Relaxed structures: LiInBr2I2

In LiInBr2I2, one In atom in 4 was replaced by Zn, Ge or Sn. All runs used one cell of 24 atoms, in which the atoms and the lattice relaxed.

Zn substituting for In in LiInBr2I2 (P2/m), 1 in 4, spin-polarized, relaxed in PBE+D3(BJ) (VASP):
{"group": "C2/m", "cell": {"a": 13.212, "b": 16.106, "c": 8.593, "beta": 128.22}, "sites": [["Br", "4i", 0.24, 0, 0.7763], ["Br", "4i", 0.2463, 0, 0.207], ["Br", "8j", 0.2457, 0.2485, 0.2071], ["I", "8j", 0.0326, 0.1225, 0.2872], ["I", "8j", 0.0336, 0.3744, 0.2866], ["In", "2d", 0, 0.5, 0.5], ["In", "4h", 0, 0.2453, 0.5], ["Li", "8j", 0.2479, 0.1229, 0.9927], ["Zn", "2c", 0, 0, 0.5]]}

Ge substituting for In in LiInBr2I2 (P2/m), 1 in 4, spin-polarized, relaxed in PBE+D3(BJ) (VASP):
{"group": "C2/m", "cell": {"a": 13.332, "b": 16.177, "c": 8.77, "beta": 129.65}, "sites": [["Br", "4i", 0.2436, 0, 0.2008], ["Br", "4i", 0.2461, 0.5, 0.2066], ["Br", "8j", 0.2424, 0.249, 0.2011], ["Ge", "2c", 0, 0, 0.5], ["I", "8j", 0.0353, 0.1216, 0.2976], ["I", "8j", 0.0354, 0.3743, 0.294], ["In", "2d", 0, 0.5, 0.5], ["In", "4h", 0, 0.2487, 0.5], ["Li", "8j", 0.2496, 0.376, 0.0025]]}

Sn substituting for In in LiInBr2I2 (P2/m), 1 in 4, relaxed in PBE+D3(BJ) (VASP):
{"group": "C2/m", "cell": {"a": 13.339, "b": 16.315, "c": 8.89, "beta": 130.06}, "sites": [["Br", "4i", 0.2332, 0, 0.188], ["Br", "4i", 0.2418, 0.5, 0.1974], ["Br", "8j", 0.2419, 0.2496, 0.1981], ["I", "8j", 0.0364, 0.3734, 0.2933], ["I", "8j", 0.0381, 0.1255, 0.301], ["In", "2c", 0, 0, 0.5], ["In", "4h", 0, 0.25, 0.5], ["Li", "8j", 0.2479, 0.1246, 0.9981], ["Sn", "2d", 0, 0.5, 0.5]]}
